Relaxed structures: LaVO4

A uniaxial stress strained LaVO4 along [001]. Positive strain is tensile. The atoms and the rest of the lattice relaxed, so that the only stress is the imposed one.

LaVO4 (I41/amd), relaxed in PBEsol (VASP):
{"group": "I4_1/amd", "origin": 2, "cell": {"a": 7.428, "c": 6.493}, "sites": [["La", "4b", 0, 0.25, 0.375], ["O", "16h", 0, 0.0722, 0.7067], ["V", "4a", 0, 0.25, 0.875]]}

LaVO4 (I41/amd), +1% uniaxial strain along [001], relaxed in PBEsol (VASP):
{"group": "I4_1/amd", "origin": 2, "cell": {"a": 7.405, "c": 6.558}, "sites": [["La", "4b", 0, 0.25, 0.375], ["O", "16h", 0, 0.0719, 0.7075], ["V", "4a", 0, 0.25, 0.875]]}

LaVO4 (I41/amd), +2% uniaxial strain along [001], relaxed in PBEsol (VASP):
{"group": "I4_1/amd", "origin": 2, "cell": {"a": 7.38, "c": 6.623}, "sites": [["La", "4b", 0, 0.25, 0.375], ["O", "16h", 0, 0.0716, 0.7083], ["V", "4a", 0, 0.25, 0.875]]}

LaVO4 (I41/amd), +3% uniaxial strain along [001], relaxed in PBEsol (VASP):
{"group": "I4_1/amd", "origin": 2, "cell": {"a": 7.356, "c": 6.688}, "sites": [["La", "4b", 0, 0.25, 0.375], ["O", "16h", 0, 0.0713, 0.7093], ["V", "4a", 0, 0.25, 0.875]]}

LaVO4 (I41/amd), +3% uniaxial strain along [001], other dimensions held, relaxed in PBEsol (VASP):
{"group": "I4_1/amd", "origin": 2, "cell": {"a": 7.429, "c": 6.688}, "sites": [["La", "4b", 0, 0.25, 0.375], ["O", "16h", 0, 0.0724, 0.7091], ["V", "4a", 0, 0.25, 0.875]]}
